Relaxed structures: Ta3W13

One point defect at a time was put into Ta3W13: Ta vacancy (next to 1 Ta and 7 W); W vacancy (site 1 of 7); C interstitial. The perfect cell has 32 atoms. Its lattice was held, and the atoms relaxed.

A neutral Ta vacancy (next to 1 Ta and 7 W) in Ta3W13 (Amm2), 32-atom cell, relaxed in r2SCAN:
31
Lattice="6.3753 -4.5107 4.5147 -6.3753 4.5107 4.5147 -6.3753 -4.5107 -4.5147" pbc="T T T"
W -4.777 -4.511 -2.273
W -6.385 -2.285 -2.286
W -1.598 -6.761 -0.024
W -6.345 -4.511 -0.011
W -3.211 -4.511 -0.028
W -7.976 -2.265 -0.025
W -4.776 -2.283 -0.005
W -1.598 -2.26 -0.024
Ta -6.383 0 0.007
W -3.176 0 0.002
Ta -1.625 -4.511 2.221
Ta 1.599 -4.511 2.224
W -6.352 -2.258 2.232
W -3.224 -2.267 2.234
W -9.562 -2.234 2.234
W -0.009 -2.226 2.228
W -4.772 0 2.243
W -1.601 0 2.244
W -7.982 0 2.251
Ta -6.313 -4.511 4.438
W -3.209 -4.511 4.489
W -4.766 -2.245 4.48
W -1.6 -2.245 4.489
W 1.6 -2.227 4.51
W -6.381 0 4.47
W -3.18 0 4.461
W -4.766 2.245 4.48
W -3.187 -2.277 6.749
W 0.023 -2.253 6.746
W 3.151 -2.244 6.749
Ta -1.6 0 6.725

A neutral Ta vacancy (next to 1 Ta and 7 W) in Ta3W13 (Amm2), 32-atom cell, relaxed in PBEsol:
31
Lattice="6.3428 -4.4877 4.4925 -6.3428 4.4877 4.4925 -6.3428 -4.4877 -4.4925" pbc="T T T"
W -4.753 -4.488 -2.263
W -1.59 -6.727 -0.024
W -6.316 -4.488 -0.014
W -3.194 -4.488 -0.026
W -7.935 -2.253 -0.025
W -4.753 -2.27 -0.005
W -1.59 -2.248 -0.024
Ta -6.349 0 0.002
W -0.007 -6.756 2.217
Ta -1.62 -4.488 2.212
Ta 1.59 -4.488 2.214
W -3.204 -2.253 2.222
W -9.514 -2.226 2.224
W -6.321 -2.246 2.221
W -0.007 -2.22 2.217
W -7.94 0 2.238
W -4.749 0 2.231
W -1.593 0 2.232
Ta -6.285 -4.488 4.419
W -3.166 0 4.445
W -3.191 -4.488 4.468
W 3.182 -4.488 4.489
W -4.743 -2.235 4.457
W -1.592 -2.235 4.467
W 1.59 -2.218 4.488
W -6.348 0 4.453
W -4.743 2.235 4.457
W -3.171 -2.261 6.716
W 0.022 -2.242 6.713
W 3.139 -2.234 6.715
Ta -1.586 0 6.693

A neutral W vacancy (site 1 of 7) in Ta3W13 (Amm2), 32-atom cell, relaxed in r2SCAN:
{"group": "Imm2", "cell": {"a": 9.021, "b": 12.751, "c": 9.029}, "sites": [["Ta", "2a", 0, 0, 0.0007], ["Ta", "2b", 0, 0.5, 0.0003], ["Ta", "4d", 0, 0.1227, 0.2609], ["Ta", "4d", 0, 0.3734, 0.2535], ["W", "2b", 0, 0.5, 0.5043], ["W", "4c", 0.2457, 0, 0.7503], ["W", "4c", 0.246, 0.5, 0.7532], ["W", "4d", 0, 0.1247, 0.7485], ["W", "4d", 0, 0.2494, 0.5066], ["W", "4d", 0, 0.2496, 0.9999], ["W", "4d", 0, 0.3739, 0.7511], ["W", "8e", 0.2467, 0.1242, 0.5024], ["W", "8e", 0.248, 0.2501, 0.753], ["W", "8e", 0.2496, 0.3743, 0.5026]]}

A neutral W vacancy (site 1 of 7) in Ta3W13 (Amm2), 32-atom cell, relaxed in PBEsol:
{"group": "Imm2", "cell": {"a": 8.975, "b": 12.686, "c": 8.985}, "sites": [["Ta", "2a", 0, 0, 0.0009], ["Ta", "2b", 0, 0.5, 0.0005], ["Ta", "4d", 0, 0.1227, 0.2606], ["Ta", "4d", 0, 0.3736, 0.2534], ["W", "2b", 0, 0.5, 0.5041], ["W", "4c", 0.246, 0, 0.7503], ["W", "4c", 0.2463, 0.5, 0.7532], ["W", "4d", 0, 0.1246, 0.7487], ["W", "4d", 0, 0.2495, 0.5062], ["W", "4d", 0, 0.2497, 0], ["W", "4d", 0, 0.3741, 0.7511], ["W", "8e", 0.2468, 0.1242, 0.5025], ["W", "8e", 0.2481, 0.2501, 0.7529], ["W", "8e", 0.2495, 0.3744, 0.5027]]}

A neutral C interstitial in Ta3W13 (Amm2), 32-atom cell, relaxed in r2SCAN:
33
Lattice="6.3753 -4.5107 4.5147 -6.3753 4.5107 4.5147 -6.3753 -4.5107 -4.5147" pbc="T T T"
W -4.743 -4.482 -2.236
W -6.375 -4.501 -0.061
W -3.188 -4.487 -0.057
W -1.567 -2.218 -0.057
W -1.63 -6.687 -0.034
W -7.994 -2.258 -0.03
W -4.757 -2.258 -0.03
Ta 0 -8.771 0.204
Ta -4.811 -4.517 2.235
Ta -1.619 -4.481 2.191
Ta 1.619 -4.481 2.191
W -9.564 -2.227 2.203
W -6.375 -2.219 2.225
W -3.187 -2.227 2.203
W 0 -2.204 2.215
W -8.003 -0.03 2.215
W -4.747 -0.03 2.215
W 0 -6.73 2.255
W -1.632 0.028 2.278
W -1.626 -2.24 4.423
W 1.626 -2.24 4.423
W -6.375 0.023 4.438
W -3.197 -4.486 4.497
Ta 0 -4.537 4.459
W 3.197 -4.486 4.497
W -4.745 -2.176 4.481
W -3.187 0.024 4.458
W -4.808 2.292 4.457
W 0 -2.492 6.484
W -3.178 -2.262 6.726
W 3.178 -2.262 6.726
Ta -1.565 -0.006 6.75
C 0 -1.158 7.862

A neutral C interstitial in Ta3W13 (Amm2), 32-atom cell, relaxed in PBEsol:
33
Lattice="6.3428 -4.4877 4.4925 -6.3428 4.4877 4.4925 -6.3428 -4.4877 -4.4925" pbc="T T T"
W -4.718 -4.46 -2.225
W -6.343 -4.479 -0.058
W -3.172 -4.463 -0.054
W -1.555 -2.205 -0.059
W -1.623 -6.651 -0.034
W -7.953 -2.247 -0.029
W -4.733 -2.247 -0.029
Ta 0 -8.72 0.208
W 0 -6.692 2.245
Ta -4.789 -4.496 2.227
Ta -1.611 -4.457 2.18
Ta 1.611 -4.457 2.18
W -9.514 -2.22 2.192
W -6.343 -2.21 2.214
W -3.171 -2.22 2.192
W 0 -2.193 2.203
W -7.964 -0.032 2.203
W -4.722 -0.032 2.203
W -1.624 0.028 2.268
Ta 0 -4.514 4.433
W -1.619 -2.228 4.399
W 1.619 -2.228 4.399
W -6.343 0.022 4.417
W -3.171 0.024 4.439
W -4.788 2.283 4.433
W -3.181 -4.463 4.473
W 3.181 -4.463 4.473
W -4.72 -2.163 4.458
W 0 -2.482 6.447
W -3.161 -2.249 6.693
W 3.161 -2.249 6.693
Ta -1.554 -0.008 6.72
C 0 -1.151 7.825
